Computed properties of MnRh2Se4 (C2/m)

MnRh2Se4 was modelled from CoRh2Se4 (C2/m) by replacing Co by Mn.

VASP relaxed the cell in r2SCAN, with PBE PAW potentials (Mn_pv, Se, Rh_pv), a 500 eV cutoff, Gaussian smearing of 0.1 eV. A copy was also relaxed with PBEsol (VASP) and the machine-learned potential SevenNet-l3i5.

Computing times, on virtual CPUs of a shared Intel Xeon server
Method | k-points | One run
r2SCAN (VASP) | 10×10×7 | not given
PBEsol (VASP) | 10×10×7 | not given
SevenNet-l3i5 | n/a | under 1 s on 1 CPU
PBEsol+DMFT (w2dynamics) | 10×6×10 | 20 min on 8 CPUs
One run is the wall time to compute the 7-atom cell from scratch, at fixed geometry with those k-points, plus any analysis of its bands, orbitals and charges, which differs between methods. DMFT's k-points and times are for primitive cells, which can have fewer atoms, and one run covers its bands and all the iterations of its loop.

The formation energy's elemental references include antiferromagnetic fcc Mn. The density of states is a broadened average over interpolated bands, and can be 20% or more from the value at the Fermi level itself. The spins were started parallel, and another order may lie lower.

The crystal is monoclinic, C2/m (No. 12), with a = 13.077 Å, b = 3.754 Å, c = 6.538 Å, β = 119.8°. Its sites are Mn 2a (0, 0, 0); Se 4i (0.1383, 0, 0.804), 4i (0.6358, 0, 0.306); Rh 4i (0.2517, 0, 0.244).

Property | r2SCAN | PBEsol | SevenNet-l3i5
Band gap (eV) | 0.08 | 0.00 | n/a
Formation energy (eV/atom) | −0.613 | −0.406 | −0.378
Spin moment per atom (μB) | 0.71 | 0.62 | n/a
Volume per atom (Å³) | 19.90 | 18.46 | 20.53
Bulk modulus (GPa) | n/a | n/a | 37
Density of states at E_F (states/eV per atom) | n/a | 0.54 | n/a

The r2SCAN gap is so narrow that the bands may be crossed or inverted. Dynamical mean-field theory (PBEsol+DMFT in w2dynamics; U = 6 eV and J = 0.76 eV on Mn d; U = 4.5 eV and J = 0.67 eV on Rh d; a static U of 3 eV on Se p) describes the paramagnet at 600 K. Such results depend on U and J, and a gap is typically 0.6 eV off. The paramagnet is an insulator, whose states are 38% Mn and Rh d just below the gap and 69% just above. It has a gap of about 0.3 eV and unscreened d moments of up to 4.2 μB.

At 0 K, SevenNet-l3i5 finds no imaginary vibration in a supercell of 56 atoms.